Relaxed structures: PtB

In PtB, a fraction x of the Pt atoms was replaced by Ni. Every composition used one cell of 12 atoms with 6 of these sites, and the atoms and the lattice relaxed.

PtB (C2/m), relaxed in r2SCAN (our DFT code):
{"group": "C2/m", "cell": {"a": 5.333, "b": 3.082, "c": 5.941, "beta": 107.43}, "sites": [["B", "4i", 0.1379, 0.5, 0.9138], ["Pt", "4i", 0.236, 0, 0.7091]]}

PtB (C2/m), relaxed in PBEsol (our DFT code):
{"group": "C2/m", "cell": {"a": 5.284, "b": 3.055, "c": 5.927, "beta": 107.31}, "sites": [["B", "4i", 0.1383, 0.5, 0.9153], ["Pt", "4i", 0.2352, 0, 0.7072]]}

PtB (C2/m), relaxed in LDA (VASP):
{"group": "C2/m", "cell": {"a": 5.262, "b": 3.045, "c": 5.896, "beta": 107.29}, "sites": [["B", "4i", 0.1383, 0.5, 0.9152], ["Pt", "4i", 0.2349, 0, 0.7064]]}

PtB (C2/m), relaxed in OFR2 (VASP):
{"group": "C2/m", "cell": {"a": 5.333, "b": 3.081, "c": 5.917, "beta": 107.5}, "sites": [["B", "4i", 0.1376, 0.5, 0.913], ["Pt", "4i", 0.2354, 0, 0.707]]}

PtB (C2/m), relaxed in r2SCAN+rVV10 (our DFT code):
{"group": "C2/m", "cell": {"a": 5.307, "b": 3.069, "c": 5.929, "beta": 107.36}, "sites": [["B", "4i", 0.138, 0.5, 0.9144], ["Pt", "4i", 0.2354, 0, 0.7078]]}

PtB (C2/m), relaxed in HISS (our DFT code):
{"group": "C2/m", "cell": {"a": 5.25, "b": 3.035, "c": 5.961, "beta": 107.1}, "sites": [["B", "4i", 0.1385, 0.5, 0.9162], ["Pt", "4i", 0.236, 0, 0.7094]]}

PtB (C2/m), relaxed in HSE06 (our DFT code):
{"group": "C2/m", "cell": {"a": 5.276, "b": 3.053, "c": 5.965, "beta": 107.16}, "sites": [["B", "4i", 0.1382, 0.5, 0.9153], ["Pt", "4i", 0.2357, 0, 0.7093]]}

NiPt2B3 (C2/m), relaxed in PBEsol (our DFT code):
{"group": "C2/m", "cell": {"a": 5.08, "b": 8.811, "c": 5.836, "beta": 105.87}, "sites": [["B", "4i", 0.1383, 0.5, 0.9312], ["B", "8j", 0.1462, 0.1595, 0.9152], ["Ni", "4i", 0.2493, 0, 0.7107], ["Pt", "8j", 0.2387, 0.334, 0.7011]]}

NiPt2B3 (C2/m), relaxed in r2SCAN+rVV10 (our DFT code):
{"group": "C2/m", "cell": {"a": 5.099, "b": 8.841, "c": 5.838, "beta": 105.96}, "sites": [["B", "4i", 0.1385, 0.5, 0.9317], ["B", "8j", 0.1462, 0.1594, 0.9146], ["Ni", "4i", 0.2499, 0, 0.7117], ["Pt", "8j", 0.2387, 0.3341, 0.7014]]}

NiPt2B3 (C2/m), relaxed in HISS (our DFT code):
{"group": "C2/m", "cell": {"a": 5.059, "b": 8.779, "c": 5.869, "beta": 106.29}, "sites": [["B", "4i", 0.1348, 0.5, 0.9272], ["B", "8j", 0.144, 0.1584, 0.9163], ["Ni", "4i", 0.2462, 0, 0.7163], ["Pt", "8j", 0.2339, 0.3325, 0.7031]]}

Ni2PtB3 (C2/m), relaxed in PBEsol (our DFT code):
{"group": "C2/m", "cell": {"a": 4.87, "b": 8.528, "c": 5.655, "beta": 103.08}, "sites": [["B", "4i", 0.1565, 0.5, 0.9164], ["B", "8j", 0.1447, 0.1706, 0.9254], ["Ni", "8j", 0.2423, 0.1681, 0.2925], ["Pt", "4i", 0.2469, 0.5, 0.312]]}

Ni2PtB3 (C2/m), relaxed in OFR2 (VASP):
{"group": "C2/m", "cell": {"a": 4.912, "b": 8.575, "c": 5.654, "beta": 103.33}, "sites": [["B", "4i", 0.1556, 0.5, 0.9154], ["B", "8j", 0.1442, 0.1707, 0.9248], ["Ni", "8j", 0.2429, 0.168, 0.2923], ["Pt", "4i", 0.2478, 0.5, 0.313]]}

Ni2PtB3 (C2/m), relaxed in r2SCAN+rVV10 (our DFT code):
{"group": "C2/m", "cell": {"a": 4.891, "b": 8.547, "c": 5.65, "beta": 102.93}, "sites": [["B", "4i", 0.1563, 0.5, 0.9166], ["B", "8j", 0.145, 0.1707, 0.9256], ["Ni", "8j", 0.2407, 0.1679, 0.2913], ["Pt", "4i", 0.2452, 0.5, 0.3127]]}

Ni5PtB6 (Cm), relaxed in PBEsol (our DFT code):
{"group": "Cm", "cell": {"a": 4.826, "b": 8.349, "c": 5.635, "beta": 106.56}, "sites": [["B", "2a", 0.1829, 0.5, 0.0742], ["B", "2a", 0.4702, 0.5, 0.9123], ["B", "4b", 0.1956, 0.1712, 0.0741], ["B", "4b", 0.4737, 0.1668, 0.9203], ["Ni", "2a", 0.0667, 0.5, 0.7016], ["Ni", "4b", 0.068, 0.168, 0.7015], ["Ni", "4b", 0.0999, 0.3333, 0.3009], ["Pt", "2a", 0.1058, 0, 0.3181]]}

Ni5PtB6 (Cm), relaxed in r2SCAN+rVV10 (our DFT code):
{"group": "Cm", "cell": {"a": 4.838, "b": 8.381, "c": 5.631, "beta": 106.59}, "sites": [["B", "2a", 0.1827, 0.5, 0.0739], ["B", "2a", 0.4702, 0.5, 0.9121], ["B", "4b", 0.1952, 0.1711, 0.0737], ["B", "4b", 0.4741, 0.1668, 0.9207], ["Ni", "2a", 0.0668, 0.5, 0.7023], ["Ni", "4b", 0.0684, 0.168, 0.7021], ["Ni", "4b", 0.0995, 0.3332, 0.2999], ["Pt", "2a", 0.106, 0, 0.3189]]}

Ni5PtB6 (Cm), relaxed in HISS (our DFT code):
{"group": "Cm", "cell": {"a": 4.803, "b": 8.323, "c": 5.623, "beta": 106.04}, "sites": [["B", "2a", 0.1964, 0.5, 0.0858], ["B", "2a", 0.4855, 0.5, 0.9243], ["B", "4b", 0.1922, 0.1672, 0.0821], ["B", "4b", 0.4703, 0.172, 0.9239], ["Ni", "2a", 0.0986, 0, 0.2968], ["Ni", "4b", 0.0709, 0.1667, 0.7034], ["Ni", "4b", 0.0941, 0.334, 0.2959], ["Pt", "2a", 0.0646, 0.5, 0.6825]]}

NiB (C2/m), relaxed in r2SCAN (our DFT code):
{"group": "C2/m", "cell": {"a": 4.771, "b": 2.756, "c": 5.533, "beta": 106.71}, "sites": [["B", "4i", 0.1404, 0.5, 0.921], ["Ni", "4i", 0.2317, 0, 0.6954]]}

NiB (C2/m), relaxed in PBEsol (our DFT code):
{"group": "C2/m", "cell": {"a": 4.743, "b": 2.739, "c": 5.526, "beta": 106.64}, "sites": [["B", "4i", 0.14, 0.5, 0.9202], ["Ni", "4i", 0.2312, 0, 0.694]]}

NiB (C2/m), relaxed in LDA (VASP):
{"group": "C2/m", "cell": {"a": 4.712, "b": 2.719, "c": 5.474, "beta": 106.73}, "sites": [["B", "4i", 0.1397, 0.5, 0.9196], ["Ni", "4i", 0.2305, 0, 0.6925]]}

NiB (C2/m), relaxed in r2SCAN+rVV10 (our DFT code):
{"group": "C2/m", "cell": {"a": 4.757, "b": 2.748, "c": 5.52, "beta": 106.7}, "sites": [["B", "4i", 0.1403, 0.5, 0.9206], ["Ni", "4i", 0.2314, 0, 0.6945]]}

NiB (C2/m), relaxed in HISS (our DFT code):
{"group": "C2/m", "cell": {"a": 4.722, "b": 2.727, "c": 5.522, "beta": 106.47}, "sites": [["B", "4i", 0.1397, 0.5, 0.9186], ["Ni", "4i", 0.2327, 0, 0.6964]]}

NiB (C2/m), relaxed in HSE06 (our DFT code):
{"group": "C2/m", "cell": {"a": 4.748, "b": 2.738, "c": 5.55, "beta": 106.68}, "sites": [["B", "4i", 0.1396, 0.5, 0.9195], ["Ni", "4i", 0.2315, 0, 0.6961]]}
